Relaxed structures: B2NP

In B2NP, every P atom was replaced by As or Sb. Each began in the structure of B2NP, and the atoms and the lattice relaxed within its symmetry.

B2NAs (P-6m2), held on the lattice of B2NP, relaxed in rev-vdW-DF2 (VASP):
{"group": "P-6m2", "cell": {"a": 2.921, "c": 6.594}, "sites": [["As", "1e", "2/3", "1/3", 0], ["B", "1c", "1/3", "2/3", 0], ["B", "1f", "2/3", "1/3", 0.5], ["N", "1b", 0, 0, 0.5]]}
